Sn3PbGe8 (Cm)

Sn3PbGe8 was built from SnGe2 (Imma; itself made from Ge by substitution) by replacing 25% of the Sn by Pb in an ordered pattern.

Structure relaxed by PBEsol in a DFT program. Relaxed separately: the hybrid HSE06, the machine-learned potential MACE-MPA-0 and r2SCAN.

Computing times, on virtual CPUs of a shared AMD EPYC server
Method | k-points | One run
PBEsol | 5×5×5 | 2.1 min on 1 CPU
r2SCAN | 5×5×5 | 2 min on 1 CPU
HSE06 | 5×5×5 | 89 s on 8 CPUs
MACE-MPA-0 | n/a | under 1 s on 1 CPU
One run is the wall time to compute the 12-atom cell from scratch, at fixed geometry with those k-points, plus any analysis of its bands, orbitals and charges, which differs between methods.

HSE06 tends to make a metal's bands too wide and its moments too large, so a GGA is often nearer to measurement. The density of states is a broadened average over interpolated bands, and can be 20% or more from the value at the Fermi level itself.

Monoclinic, Cm (No. 8), with a = 7.369 Å, b = 12.791 Å, c = 7.351 Å, β = 110.9°
Ge 4b (0.070, 0.3193, 0.681), 4b (0.067, 0.1767, 0.182), 4b (0.432, 0.3235, 0.817), 4b (0.433, 0.1776, 0.317)
Pb 2a (0.452, 0, 0.797)
Sn 2a (0.952, 0, 0.298), 2a (0.042, 0, 0.700), 2a (0.550, 0, 0.209)

Property | Method and value
Formation energy (eV/atom) | PBEsol gives 0.092, HSE06 gives 0.104, MACE-MPA-0 gives 0.085, r2SCAN gives 0.096
Volume per atom (Å³) | PBEsol gives 26.96, HSE06 gives 27.09, MACE-MPA-0 gives 27.42, r2SCAN gives 27.11
Bulk modulus (GPa) | PBEsol gives 53, MACE-MPA-0 gives 51, r2SCAN gives 55
Density of states within 0.4 eV of E_F (states/eV per atom) | PBEsol gives 0.15, HSE06 gives 0.06, r2SCAN gives 0.10
Shear modulus (GPa) | PBEsol gives 30, MACE-MPA-0 gives 21, r2SCAN gives 35
Debye temperature from elasticity (K) | PBEsol gives 250, MACE-MPA-0 gives 209, r2SCAN gives 269

It has no band gap in PBEsol. It has none in HSE06 either.

At 0 K, PBEsol finds no imaginary vibration at the zone centre. In PBEsol it is unstable against its elements.